Al5P3Sb2 (C2)

Al5P3Sb2 was modelled from Ga5As3Sb2 (C2; itself made from GaAs by substitution) by replacing Ga by Al, then replacing As by P.

Method
Structure relaxed by PBE in the program VASP. Also run on that structure: the hybrid HSE06@PBE (GPAW) and r2SCAN (GPAW). Relaxed separately: the machine-learned potential MACE-MPA-0.

Computing times, on virtual CPUs of a shared server
Method | k-points | One run
PBE (VASP) | 5×5×4 | not given
r2SCAN (GPAW) | 5×5×4 | 13 min on 6 CPUs
HSE06@PBE (GPAW) | 3×3×2 | 3.2 min on 2 CPUs
MACE-MPA-0 | n/a | under 1 s on 1 CPU
One run is the wall time to compute the 10-atom cell from scratch, at fixed geometry with those k-points, plus any analysis of its bands, orbitals and charges, which differs between methods.

The formation energy's elemental references include orthorhombic P.

Structure
The crystal is monoclinic, C2 (No. 5), with a = 12.879 Å, b = 5.786 Å, c = 9.118 Å, β = 134.7°. Its sites are Al 4c (0.4226, 0.202, 0.229), 4c (0.1925, 0.223, 0.579), 2a (0, 0.149, 0); P 2b (0, 0.450, 1/2), 4c (0.1073, 0.951, 0.312); Sb 4c (0.1992, 0.450, 0.104).

Stability
At 0 K, MACE-MPA-0 finds no imaginary vibration in a supercell of 40 atoms.

Properties
Property | Method and value
Band gap (eV) | PBE gives 1.25, HSE06@PBE gives 1.84, r2SCAN gives 1.54
Formation energy (eV/atom) | PBE gives −0.404, MACE-MPA-0 gives −0.406
Volume per atom (Å³) | PBE gives 24.13, MACE-MPA-0 gives 23.79
Bulk modulus (GPa) | MACE-MPA-0 gives 77
Harmonic-mean hole mass (m_e) | PBE gives 0.33

In PBE the gap is indirect; the valence edge is mainly Sb p and P p.